Relaxed structures: YSb

One point defect at a time was put into YSb: Y vacancy; Sb vacancy; Li interstitial. The perfect cell has 32 atoms. Its lattice was held, and the atoms relaxed.

A neutral Y vacancy in YSb (Fm-3m), 32-atom cell, relaxed in PBEsol (VASP):
{"group": "Im-3m", "cell": {"a": 12.237}, "sites": [["Sb", "8c", 0.25, 0.25, 0.25], ["Sb", "12d", 0, 0.25, 0.5], ["Sb", "12e", 0, 0, 0.2463], ["Y", "6b", 0, 0, 0.5], ["Y", "24h", 0, 0.2486, 0.2486]]}

A neutral Sb vacancy in YSb (Fm-3m), 32-atom cell, relaxed in PBEsol (VASP):
{"group": "Im-3m", "cell": {"a": 12.237}, "sites": [["Sb", "6b", 0, 0, 0.5], ["Sb", "24h", 0, 0.249, 0.249], ["Y", "8c", 0.25, 0.25, 0.25], ["Y", "12d", 0, 0.25, 0.5], ["Y", "12e", 0, 0, 0.2527]]}

A neutral Li interstitial in YSb (Fm-3m), 32-atom cell, relaxed in PBEsol (VASP):
{"group": "I-43m", "cell": {"a": 12.237}, "sites": [["Li", "2a", 0, 0, 0], ["Sb", "8c", 0.123, 0.123, 0.123], ["Sb", "24g", 0.121, 0.3741, 0.3741], ["Y", "8c", 0.1339, 0.1339, 0.8661], ["Y", "24g", 0.1239, 0.1239, 0.3729]]}
